Relaxed structures: Mo3Co3Ge2Si2

In Mo3Co3Ge2Si2, a fraction x of the Ge atoms was replaced by Sn. Every composition used one cell of 10 atoms with 2 of these sites, and the atoms and the lattice relaxed.

Mo3Co3Ge2Si2 (Pm), relaxed in PBEsol:
{"group": "Pm", "cell": {"a": 5.842, "b": 3.503, "c": 6.709, "beta": 90.36}, "sites": [["Co", "1a", 0.4264, 0, 0.999], ["Co", "1a", 0.7444, 0, 0.7406], ["Co", "1b", 0.563, 0.5, 0.5009], ["Ge", "1a", 0.0392, 0, 0.9721], ["Ge", "1b", 0.9428, 0.5, 0.5195], ["Mo", "1a", 0.2628, 0, 0.6128], ["Mo", "1b", 0.228, 0.5, 0.2313], ["Mo", "1b", 0.7623, 0.5, 0.1224], ["Si", "1a", 0.5453, 0, 0.3151], ["Si", "1b", 0.4859, 0.5, 0.8196]]}

Mo3Co3Ge2Si2 (Pm), relaxed in r2SCAN+rVV10:
{"group": "Pm", "cell": {"a": 5.849, "b": 3.533, "c": 6.681, "beta": 90.13}, "sites": [["Co", "1a", 0.4232, 0, 0.9995], ["Co", "1a", 0.7429, 0, 0.7422], ["Co", "1b", 0.5655, 0.5, 0.5007], ["Ge", "1a", 0.0364, 0, 0.9739], ["Ge", "1b", 0.9447, 0.5, 0.5175], ["Mo", "1a", 0.2623, 0, 0.6143], ["Mo", "1b", 0.2324, 0.5, 0.2267], ["Mo", "1b", 0.7615, 0.5, 0.1214], ["Si", "1a", 0.5453, 0, 0.3169], ["Si", "1b", 0.4858, 0.5, 0.8203]]}

Mo3Co3SnGeSi2 (Pm), relaxed in r2SCAN+rVV10:
{"group": "Pm", "cell": {"a": 5.939, "b": 3.496, "c": 6.947, "beta": 91.4}, "sites": [["Co", "1a", 0.4491, 0, 0.9994], ["Co", "1a", 0.7296, 0, 0.7193], ["Co", "1b", 0.5601, 0.5, 0.5026], ["Ge", "1b", 0.9384, 0.5, 0.5203], ["Mo", "1a", 0.2733, 0, 0.603], ["Mo", "1b", 0.2231, 0.5, 0.252], ["Mo", "1b", 0.7535, 0.5, 0.1429], ["Si", "1a", 0.5402, 0, 0.3139], ["Si", "1b", 0.492, 0.5, 0.819], ["Sn", "1a", 0.0406, 0, 0.961]]}

Mo3Co3Sn2Si2 (Pm), relaxed in PBEsol:
{"group": "Pm", "cell": {"a": 6.23, "b": 3.576, "c": 6.735, "beta": 90.45}, "sites": [["Co", "1a", 0.4281, 0, 0.9998], ["Co", "1a", 0.7115, 0, 0.7403], ["Co", "1b", 0.5578, 0.5, 0.5023], ["Mo", "1a", 0.2901, 0, 0.6117], ["Mo", "1b", 0.2645, 0.5, 0.2323], ["Mo", "1b", 0.7315, 0.5, 0.1172], ["Si", "1a", 0.5556, 0, 0.3175], ["Si", "1b", 0.4816, 0.5, 0.8225], ["Sn", "1a", 0.0324, 0, 0.9753], ["Sn", "1b", 0.9469, 0.5, 0.5144]]}

Mo3Co3Sn2Si2 (Pm), relaxed in r2SCAN+rVV10:
{"group": "Pm", "cell": {"a": 6.245, "b": 3.579, "c": 6.748, "beta": 90.36}, "sites": [["Co", "1a", 0.427, 0, 0.9999], ["Co", "1a", 0.7115, 0, 0.7425], ["Co", "1b", 0.558, 0.5, 0.503], ["Mo", "1a", 0.2893, 0, 0.6116], ["Mo", "1b", 0.2658, 0.5, 0.2314], ["Mo", "1b", 0.732, 0.5, 0.1168], ["Si", "1a", 0.5554, 0, 0.3173], ["Si", "1b", 0.4822, 0.5, 0.8226], ["Sn", "1a", 0.0323, 0, 0.9753], ["Sn", "1b", 0.9463, 0.5, 0.5128]]}
